Relaxed structures: Pb2ZrTiO6

Biaxial strain was applied to Pb2ZrTiO6 in the (001) plane. Positive strain is tensile. The atoms and the rest of the lattice relaxed, so that the only stress is the imposed one.

Pb2ZrTiO6 (P4mm), -1% biaxial strain in the (001) plane, relaxed in PBEsol:
{"group": "P4mm", "cell": {"a": 3.949, "c": 8.602}, "sites": [["O", "1b", 0.5, 0.5, 0.5078], ["O", "1b", 0.5, 0.5, 0.9796], ["O", "2c", 0, 0.5, 0.269], ["O", "2c", 0, 0.5, 0.7457], ["Pb", "1a", 0, 0, 0.4519], ["Pb", "1a", 0, 0, 0.9212], ["Ti", "1b", 0.5, 0.5, 0.7126], ["Zr", "1b", 0.5, 0.5, 0.2072]]}

Pb2ZrTiO6 (P4mm), -2% biaxial strain in the (001) plane, relaxed in PBEsol:
{"group": "P4mm", "cell": {"a": 3.909, "c": 8.816}, "sites": [["O", "1b", 0.5, 0.5, 0.511], ["O", "1b", 0.5, 0.5, 0.9819], ["O", "2c", 0, 0.5, 0.2699], ["O", "2c", 0, 0.5, 0.7473], ["Pb", "1a", 0, 0, 0.4492], ["Pb", "1a", 0, 0, 0.9196], ["Ti", "1b", 0.5, 0.5, 0.7103], ["Zr", "1b", 0.5, 0.5, 0.2033]]}

Pb2ZrTiO6 (P4mm), -3% biaxial strain in the (001) plane, relaxed in PBEsol:
{"group": "P4mm", "cell": {"a": 3.869, "c": 9.075}, "sites": [["O", "1b", 0.5, 0.5, 0.5146], ["O", "1b", 0.5, 0.5, 0.9855], ["O", "2c", 0, 0.5, 0.2708], ["O", "2c", 0, 0.5, 0.7489], ["Pb", "1a", 0, 0, 0.4456], ["Pb", "1a", 0, 0, 0.9176], ["Ti", "1b", 0.5, 0.5, 0.7075], ["Zr", "1b", 0.5, 0.5, 0.1997]]}

Pb2ZrTiO6 (P4mm), -3% biaxial strain in the (001) plane, other dimensions held, relaxed in PBEsol:
{"group": "P4mm", "cell": {"a": 3.869, "c": 8.438}, "sites": [["O", "1b", 0.5, 0.5, 0.5021], ["O", "1b", 0.5, 0.5, 0.9735], ["O", "2c", 0, 0.5, 0.2699], ["O", "2c", 0, 0.5, 0.7444], ["Pb", "1a", 0, 0, 0.4592], ["Pb", "1a", 0, 0, 0.9278], ["Ti", "1b", 0.5, 0.5, 0.7119], ["Zr", "1b", 0.5, 0.5, 0.2066]]}
